Ca2In2I5Cl (Amm2)

Ca2In2I5Cl was modelled from CaInBr3 (Cmcm) by replacing Br by Cl, then replacing 83.3% of the Cl by I in an ordered pattern.

r2SCAN: meta-GGA DFT (our DFT code), gave the structure
G0W0@HSE06: many-body GW (VASP), at the r2SCAN geometry
PBEsol: plane-wave DFT (our DFT code), relaxed for itself

Computing times, on virtual CPUs of a shared AMD EPYC server
Method | k-points | One run
r2SCAN (our DFT code) | 7×7×3 | 2.5 min on 1 CPU
PBEsol (our DFT code) | 7×7×3 | 90 s on 1 CPU
mBJ (VASP) | 7×7×3 | not given
TASK (VASP) | 7×7×3 | not given
HSE06 (our DFT code) | 4×4×2 | 1.7 min on 2 CPUs
DD-PBE0 (our DFT code) | 4×4×2 | 2.5 min on 2 CPUs
G0W0@HSE06 (VASP) | 3×3×1 | not given
evGW@r2SCAN (VASP) | 3×3×1 | not given
One run is the wall time to compute the 10-atom cell from scratch, at fixed geometry with those k-points, plus any analysis of its bands, orbitals and charges, which differs between methods. One run of DD-PBE0 (our DFT code) leaves out the run for its permittivity.

The G0W0@HSE06 k-mesh misses a band edge, which was reached by a step of 0.15 eV along the r2SCAN bands. Spin-orbit coupling is left out of the properties listed below, though the crystal holds I. The formation energy's elemental references include the I2 molecule.

The crystal is orthorhombic (Amm2). Its primitive cell in extended XYZ format, in Å:
10
Lattice="2.2701 -7.6081 0 2.2701 7.6081 0 0 0 11.0764" pbc="T T T"
Ca 2.27 -7.576 10.843
Ca 2.27 -7.576 5.771
I 2.27 6.62 2.769
I 2.27 -2.098 6.207
I 2.27 2.071 5.045
I 2.27 2.071 0.493
I 2.27 -2.098 10.408
Cl 2.27 -6.571 8.307
In 2.27 -3.425 2.769
In 2.27 3.367 8.307

Property | Method and value
Band gap (eV) | r2SCAN gives 3.23, G0W0@HSE06 gives 4.48, PBEsol gives 2.59
Formation energy (eV/atom) | r2SCAN gives −1.564, PBEsol gives −1.406
Volume per atom (Å³) | r2SCAN gives 38.26, PBEsol gives 35.71
Bulk modulus (GPa) | PBEsol gives 20

In r2SCAN the gap is indirect; the valence edge is mainly I p and In s. evGW@r2SCAN tends to overestimate gaps. The self-consistent evGW@r2SCAN in the program VASP gives a band gap of 4.89 eV.

At 0 K, r2SCAN finds a vibration that is very soft or unstable, though PBEsol finds no imaginary vibration at the zone centre. Its r2SCAN energy of mixing from CaInCl3 and CaInI3 in the Cmcm structure is −4 meV/atom.